Ge2SbAlS5 (P3m1)

This crystal was built from Ge2SbAlTe5 (P3m1; itself made from Ge2Sb2Te5 by substitution) by replacing Te by S.

The geometry is from rev-vdW-DF2 (Quantum ESPRESSO, 70 Ry cutoff) under symmetry constraints. Single-point runs followed with the hybrid HSE06 (VASP). Values from LDA (GPAW) follow a separate relaxation.

Computing times, on virtual CPUs of a shared server
Method | k-points | One run
rev-vdW-DF2 (Quantum ESPRESSO) | 8×8×2 | not given
LDA (GPAW) | 8×8×2 | 1.9 min on 2 CPUs
r2SCAN (GPAW) | 8×8×2 | 5.9 min on 2 CPUs
HSE06 (VASP) | 4×4×1 | not given
One run is the wall time to compute the 9-atom cell from scratch, at fixed geometry with those k-points, plus any analysis of its bands, orbitals and charges, which differs between methods.

The HSE06 k-mesh misses a band edge, which was reached by a step of 0.32 eV along the rev-vdW-DF2 bands. The formation energy's elemental references include the S8 molecule.

Trigonal, P3m1 (No. 156), with a = 3.739 Å, c = 15.251 Å
Al 1a (0, 0, 0.3198)
Ge 1b (1/3, 2/3, 0.1093), 1c (2/3, 1/3, 0.9009)
Sb 1a (0, 0, 0.6735)
S 1a (0, 0, 0.0099), 1c (2/3, 1/3, 0.2186), 1b (1/3, 2/3, 0.8025), 1b (1/3, 2/3, 0.3903), 1c (2/3, 1/3, 0.5753)

Al has 6 S at 2.41 to 2.65 Å; Ge has 6 S at 2.63 to 2.73 Å; Sb has 6 S at 2.63 to 2.92 Å.

Property | Method and value
Band gap (eV) | rev-vdW-DF2 gives 0.40, HSE06 gives 0.68, LDA gives 0.26
Formation energy (eV/atom) | rev-vdW-DF2 gives −0.538, LDA gives −0.556
Volume per atom (Å³) | rev-vdW-DF2 gives 20.52, LDA gives 19.30

In rev-vdW-DF2 the gap is indirect; the conduction edge is mainly Sb p, S p and Ge p.